Relaxed structures: VWRu2Ni4Si10

In VWRu2Ni4Si10, every V atom was replaced by Nb or Mo. Each began in the structure of VWRu2Ni4Si10, and the atoms and the lattice relaxed within its symmetry.

NbWRu2Ni4Si10 (C2), relaxed in PBEsol (Quantum ESPRESSO):
{"group": "C2", "cell": {"a": 5.565, "b": 16.529, "c": 5.562, "beta": 91.01}, "sites": [["Nb", "2a", 0, 0.332, 0], ["Ni", "4c", 0.249, 0.5879, 0.2505], ["Ni", "4c", 0.2499, 0.2422, 0.2501], ["Ru", "4c", 0.2457, 0.919, 0.2536], ["Si", "2a", 0, 0.0091, 0], ["Si", "2a", 0, 0.1647, 0], ["Si", "2a", 0, 0.5044, 0], ["Si", "2a", 0, 0.6633, 0], ["Si", "2a", 0, 0.8267, 0], ["Si", "2b", 0, 0.0056, 0.5], ["Si", "2b", 0, 0.1635, 0.5], ["Si", "2b", 0, 0.3271, 0.5], ["Si", "2b", 0, 0.5089, 0.5], ["Si", "2b", 0, 0.6661, 0.5], ["W", "2b", 0, 0.8306, 0.5]]}

MoWRu2Ni4Si10 (C2), relaxed in PBEsol (Quantum ESPRESSO):
{"group": "C2", "cell": {"a": 5.528, "b": 16.578, "c": 5.531, "beta": 90.99}, "sites": [["Mo", "2a", 0, 0.3318, 0], ["Ni", "4c", 0.2488, 0.7434, 0.7491], ["Ni", "4c", 0.2496, 0.0883, 0.7496], ["Ru", "4c", 0.249, 0.4173, 0.7507], ["Si", "2a", 0, 0.0092, 0], ["Si", "2a", 0, 0.1672, 0], ["Si", "2a", 0, 0.5051, 0], ["Si", "2a", 0, 0.6631, 0], ["Si", "2a", 0, 0.8258, 0], ["Si", "2b", 0, 0.004, 0.5], ["Si", "2b", 0, 0.1631, 0.5], ["Si", "2b", 0, 0.3256, 0.5], ["Si", "2b", 0, 0.5089, 0.5], ["Si", "2b", 0, 0.6665, 0.5], ["W", "2b", 0, 0.8319, 0.5]]}
